Trigonal Rb2CdSeSO6 from first principles

This crystal was built from Rb2CdSe2O6 (R-3m) by replacing 50% of the Se by S in an ordered pattern, then rearranging the S and Se atoms into a pattern of space group R-3m.

Method
The geometry is from PBEsol (VASP, 520 eV cutoff) under symmetry constraints. Single-point runs followed with mBJ (VASP). Values from the machine-learned potential MACE-MPA-0+D3(BJ) follow a separate relaxation.

Computing times, on virtual CPUs of a shared server
Method | k-points | One run
PBEsol (VASP) | 4×4×4 | 4.1 min on 2 CPUs
mBJ (VASP) | 4×4×4 | 6.2 min on 6 CPUs
MACE-MPA-0+D3(BJ) | n/a | under 1 s on 1 CPU
One run is the wall time to compute the 22-atom cell from scratch, at fixed geometry with those k-points, plus any analysis of its bands, orbitals and charges, which differs between methods.

The formation energy's elemental references include the S8 molecule.

Structure
data_Rb2CdSeSO6
_symmetry_space_group_name_H-M 'R-3m'
_symmetry_Int_Tables_number 166
_cell_length_a 5.657
_cell_length_b 5.657
_cell_length_c 39.131
_cell_angle_alpha 90
_cell_angle_beta 90
_cell_angle_gamma 120
loop_
_atom_site_label
_atom_site_fract_x
_atom_site_fract_y
_atom_site_fract_z
O1 0.0436 0.5218 0.1216
O2 0.3153 0.1577 0.0448
S1 0 0 0.439
Se1 0 0 0.0637
Rb1 0 0 0.1509
Rb2 0 0 0.351
Cd1 0 0 0.2503

Cd has 6 O at 2.28 to 2.39 Å; Se has 3 O at 1.71 Å; S has 3 O at 1.55 Å.

Properties
Property | PBEsol | mBJ | MACE-MPA-0+D3(BJ)
Band gap (eV) | 3.39 | 5.81 | n/a
Formation energy (eV/atom) | −1.479 | n/a | −1.625
Volume per atom (Å³) | 16.43 | n/a | 17.02
Bulk modulus (GPa) | n/a | n/a | 45

In PBEsol the gap is indirect; the valence edge is mainly O p.

Stability
At 0 K, MACE-MPA-0+D3(BJ) finds no imaginary vibration at the zone centre.